Relaxed structures: Zr2N2ClBr

Sheets with different numbers of (0001) layers were taken from layered Zr2N2ClBr, stacked as in the bulk. Each sheet stands free in vacuum, and its atoms and in-plane lattice relaxed.

A sheet of Zr2N2ClBr (R3m), 1 layer, relaxed in PBE+D3(BJ) (VASP):
6
Lattice="3.6184 0 0 -1.8092 3.1336 0 0 0 19.3845" pbc="T T F"
Br 0 2.089 6.488
Zr 0 0 8.478
N 1.809 1.045 8.92
N 0 0 10.646
Zr 1.809 1.045 11.091
Cl 0 2.089 12.893

A sheet of Zr2N2ClBr (R3m), 2 layers, relaxed in PBE+D3(BJ) (VASP):
12
Lattice="3.6186 0 0 -1.8093 3.1338 0 0 0 28.8376" pbc="T T F"
Br 0 2.089 6.481
Zr 0 0 8.471
N 1.809 1.045 8.912
N 0 0 10.638
Zr 1.809 1.045 11.081
Cl 0 2.089 12.874
Br 0 0 15.957
Zr 1.809 1.045 17.941
N 0 2.089 18.382
N 1.809 1.045 20.108
Zr 0 2.089 20.552
Cl 0 0 22.353

A sheet of Zr2N2ClBr (R3m), 3 layers, relaxed in PBE+D3(BJ) (VASP):
18
Lattice="3.6187 0 0 -1.8093 3.1338 0 0 0 38.2908" pbc="T T F"
Br 0 2.089 6.484
Zr 0 0 8.474
N 1.809 1.045 8.915
N 0 0 10.64
Zr 1.809 1.045 11.084
Cl 0 2.089 12.877
Br 0 0 15.95
Zr 1.809 1.045 17.933
N 0 2.089 18.374
N 1.809 1.045 20.099
Zr 0 2.089 20.542
Cl 0 0 22.334
Br 1.809 1.045 25.409
Zr 0 2.089 27.392
N 0 0 27.833
N 0 2.089 29.558
Zr 0 0 30.002
Cl 1.809 1.045 31.804
